Magnetic moments of Pr5Mn11Ni6 (Cmmm)

The starting structure is that of Pr5Ni6In11 (Cmmm), with In replaced by Mn.

Method
VASP relaxed the atoms and the lattice in PBE, with PBE PAW potentials (Mn_pv, Ni_pv, Pr_3), a 520 eV cutoff, Gaussian smearing of 0.1 eV and 3×3×7 k-points along the computed cell's own vectors. The spins are collinear and spin–orbit coupling is left out, so no moment has an orbital part. An atom's moment is the part within a sphere round it, so the atoms' moments needn't add up to the cell's. In a test, such moments on V to Ni lay typically 0.2 to 0.4 μB from measured ordered moments.

Computing times, on virtual CPUs of a shared server
Method | k-points | Work | Runs | Total CPU time
PBE (VASP) | 3×3×7 | 1 cell of 22 atoms, relaxed | 3 | 4.6 h
A total includes any relaxation, mostly from another method's geometry, and further runs for band edges, spin states, other properties or references, whose cells and meshes can differ.

The 4f electrons of Pr are frozen in the core, as in Pr³⁺, so no computed moment includes theirs. By Hund's rules the free ion has 3.2 μB, from spin and orbit together, and a crystal's field can lower that. The PBE formation energy is against the pure elements, each relaxed by the same method, and has no fitted corrections. In a test on known compounds, such values lay typically 0.05 eV per atom from measured enthalpies, and over 0.18 in one case of ten.

Structure
The crystal is orthorhombic (Cmmm). Its 22-atom cell in POSCAR format:
Pr5Mn11Ni6
1.0
6.7164 -7.1601 0
6.7164 7.1601 0
0 0 4.0653
Mn Ni Pr
11 6 5
Direct
0.2942 0.2942 0
0.7058 0.7058 0
0.7176 0.2824 0.5
0.813 0.5619 0.5
0.1582 0.1582 0.5
0.8418 0.8418 0.5
0.187 0.4381 0.5
0.2824 0.7176 0.5
0.5619 0.813 0.5
0 0 0
0.4381 0.187 0.5
0.9052 0.0948 0.5
0.5506 0.2693 0
0.4494 0.7307 0
0.0948 0.9052 0.5
0.7307 0.4494 0
0.2693 0.5506 0
0.0234 0.6835 0
0.3165 0.9766 0
0.6835 0.0234 0
0.9766 0.3165 0
0.5 0.5 0.5

Spin moments in μB, without the 4f electrons of Pr, in the same order of atoms:
PBE: 3.20 3.20 3.60 3.29 3.18 3.18 3.29 3.60 3.29 3.24 3.29 0.41 0.51 0.51 0.41 0.51 0.51 −0.19 −0.19 −0.19 −0.19 −0.19

Results
Property | Method and value
Net spin moment of the 22-atom cell, without the 4f electrons of Pr | PBE gives 38.66 μB
Formation energy | PBE gives 0.098 eV/atom
Volume | PBE gives 17.77 Å³ per atom

In PBE the state given has parallel spins, and no gap or one of under 0.1 eV. Its spins started with sizes of 4 μB on Mn and 1.5 μB on Ni. The crystal was relaxed from a start with parallel spins. No other order was tried, so the true one is left open. The relaxation kept the symmetry of the atoms and their starting spins. Any distortions of under 0.02 Å were then averaged out.

As the formation energy is positive, the crystal is unstable against its elements in this method.